Relaxed structures: SrMg2As2

The amount of In in strained SrMg2As2 was varied, by putting it in place of one Mg atom in cells of 30, 15 and 10 atoms. In each cell the atoms and the lattice normal to the strained plane relaxed.

In substituting for Mg in SrMg2As2 (P-3m1), under -3% of biaxial strain in the (0001) plane (on the ordered crystal's own axes), 8.33% In, spin-polarized, relaxed in PBE (VASP):
{"group": "P31m", "cell": {"a": 7.467, "c": 15.187}, "sites": [["As", "1a", 0, 0, 0.132], ["As", "1a", 0, 0, 0.6292], ["As", "2b", "1/3", "2/3", 0.1312], ["As", "2b", "1/3", "2/3", 0.6302], ["As", "3c", 0, 0.3336, 0.3689], ["As", "3c", 0, 0.3449, 0.8691], ["In", "1a", 0, 0, 0.8176], ["Mg", "1a", 0, 0, 0.3142], ["Mg", "2b", "1/3", "2/3", 0.3129], ["Mg", "2b", "1/3", "2/3", 0.8099], ["Mg", "3c", 0, 0.334, 0.1877], ["Mg", "3c", 0, 0.3346, 0.6853], ["Sr", "3c", 0, 0.6664, 0.4987], ["Sr", "3c", 0, 0.6694, 0.0031]]}

In substituting for Mg in SrMg2As2 (P-3m1), under -3% of biaxial strain in the (0001) plane (on the ordered crystal's own axes), 16.7% In, relaxed in PBE (VASP):
{"group": "P31m", "cell": {"a": 7.467, "c": 7.633}, "sites": [["As", "1a", 0, 0, 0.2586], ["As", "2b", "1/3", "2/3", 0.2617], ["As", "3c", 0, 0.3455, 0.7379], ["In", "1a", 0, 0, 0.6369], ["Mg", "2b", "1/3", "2/3", 0.6195], ["Mg", "3c", 0, 0.3343, 0.3722], ["Sr", "3c", 0, 0.6694, 0.004]]}

In substituting for Mg in SrMg2As2 (P-3m1), under -3% of biaxial strain in the (0001) plane (on the ordered crystal's own axes), 25% In, spin-polarized, relaxed in PBE (VASP):
10
Lattice="2.1555 3.7335 0 -4.311 0 0 0 0 15.8907" pbc="T T T"
As -2.156 1.244 1.824
In 0 2.489 3.004
Mg -2.156 1.244 5.189
As 0 2.489 6.11
Sr 0 0 8.103
As -2.156 1.244 10.084
Mg 0 2.489 10.912
Mg -2.156 1.244 12.829
As 0 2.489 13.693
Sr 0 0 15.651
